Monoclinic SrCa2Te3 from first principles

This crystal was derived from SrCa2Te3 (Immm) by rearranging the Ca and Sr atoms into a pattern of space group C2/m.

Method
We optimised the atoms and lattice with plane-wave HSE06 in VASP, keeping the symmetry. For comparison we relaxed it with r2SCAN (VASP), the machine-learned potential MACE-MPA-0 and PBEsol (VASP).

Computing times, on virtual CPUs of a shared Intel Xeon server
Method | k-points | One run
HSE06 (VASP) | 2×2×2 | 6 min on 8 CPUs
PBEsol (VASP) | 4×4×4 | 5 min on 1 CPU
r2SCAN (VASP) | 4×4×4 | 5 min on 4 CPUs
B1WC (VASP) | 2×2×2 | 2.8 min on 8 CPUs
MACE-MPA-0 | n/a | under 1 s on 1 CPU
One run is the wall time to compute the 12-atom cell from scratch, at fixed geometry with those k-points, plus any analysis of its bands, orbitals and charges, which differs between methods. Semilocal runs correct the energies, forces and stresses of HSE06 (VASP) for a coarse k-mesh, and a single run's time leaves them out.

Spin-orbit coupling is left out of the properties listed below, though the crystal holds Te. The HSE06 k-mesh is coarse, which can put its gap about 0.05 eV off.

Structure
The crystal is monoclinic, C2/m (No. 12), with a = 7.948 Å, b = 13.767 Å, c = 7.948 Å, β = 109.5°. Its sites are Ca 2c (0, 0, 1/2), 2b (0, 1/2, 0), 4g (0, 0.1678, 0); Sr 4h (0, 0.3337, 1/2); Te 8j (0.251, 0.3368, 0.242), 4i (0.240, 0, 0.242). Sr has 6 Te at 3.30 to 3.31 Å; Ca has 6 Te at 3.19 to 3.26 Å.

Properties
Property | Method and value
Band gap (eV) | HSE06 gives 2.38, r2SCAN gives 2.02, PBEsol gives 1.41
Formation energy (eV/atom) | HSE06 gives −1.868, r2SCAN gives −1.954, MACE-MPA-0 gives −1.705, PBEsol gives −1.674
Volume per atom (Å³) | HSE06 gives 34.16, r2SCAN gives 34.31, MACE-MPA-0 gives 34.51, PBEsol gives 32.87
Bulk modulus (GPa) | MACE-MPA-0 gives 34
Harmonic-mean hole mass (m_e) | r2SCAN gives 0.36, PBEsol gives 0.31

In HSE06 the gap is indirect; the valence edge is mainly Te p; the conduction edge is mainly Ca d and Sr d.

Stability
At 0 K, MACE-MPA-0 finds no imaginary vibration at the zone centre.